Relaxed structures: K2PtBr6

In K2PtBr6, every K atom was replaced by Rb or Cs. Each began in the structure of K2PtBr6, and the atoms and the lattice relaxed within its symmetry.

K2PtBr6 (Fm-3m), relaxed in PBEsol (SIESTA):
{"group": "Fm-3m", "cell": {"a": 10.199}, "sites": [["Br", "24e", 0, 0, 0.2433], ["K", "8c", 0.25, 0.25, 0.25], ["Pt", "4a", 0, 0, 0]]}

Rb2PtBr6 (Fm-3m), relaxed in PBE (VASP):
{"group": "Fm-3m", "cell": {"a": 10.75}, "sites": [["Br", "24e", 0, 0, 0.233], ["Pt", "4a", 0, 0, 0], ["Rb", "8c", 0.25, 0.25, 0.25]]}

Rb2PtBr6 (Fm-3m), relaxed in PBEsol (SIESTA):
{"group": "Fm-3m", "cell": {"a": 10.317}, "sites": [["Br", "24e", 0, 0, 0.2411], ["Pt", "4a", 0, 0, 0], ["Rb", "8c", 0.25, 0.25, 0.25]]}

Cs2PtBr6 (Fm-3m), relaxed in PBE (VASP):
{"group": "Fm-3m", "cell": {"a": 11.054}, "sites": [["Br", "24e", 0, 0, 0.2269], ["Cs", "8c", 0.25, 0.25, 0.25], ["Pt", "4a", 0, 0, 0]]}

Cs2PtBr6 (Fm-3m), relaxed in PBEsol (SIESTA):
{"group": "Fm-3m", "cell": {"a": 10.529}, "sites": [["Br", "24e", 0, 0, 0.2367], ["Cs", "8c", 0.25, 0.25, 0.25], ["Pt", "4a", 0, 0, 0]]}

Rb2PtBr6 (Fm-3m), held on the lattice of K2PtBr6, relaxed in PBE (VASP):
{"group": "Fm-3m", "cell": {"a": 10.569}, "sites": [["Br", "24e", 0, 0, 0.2366], ["Pt", "4a", 0, 0, 0], ["Rb", "8c", 0.25, 0.25, 0.25]]}

Rb2PtBr6 (Fm-3m), held on the lattice of K2PtBr6, relaxed in PBEsol (SIESTA):
{"group": "Fm-3m", "cell": {"a": 10.201}, "sites": [["Br", "24e", 0, 0, 0.2434], ["Pt", "4a", 0, 0, 0], ["Rb", "8c", 0.25, 0.25, 0.25]]}
